Relaxed structures: TbN

In TbN, every Tb atom was replaced by Sc, Y, Zr or La. Each began in the structure of TbN, and the atoms and the lattice relaxed within its symmetry.

ScN (Fm-3m), held on the lattice of TbN, relaxed in PBE (VASP):
{"group": "Fm-3m", "cell": {"a": 4.909}, "sites": [["N", "4a", 0, 0, 0], ["Sc", "4b", 0, 0, 0.5]]}
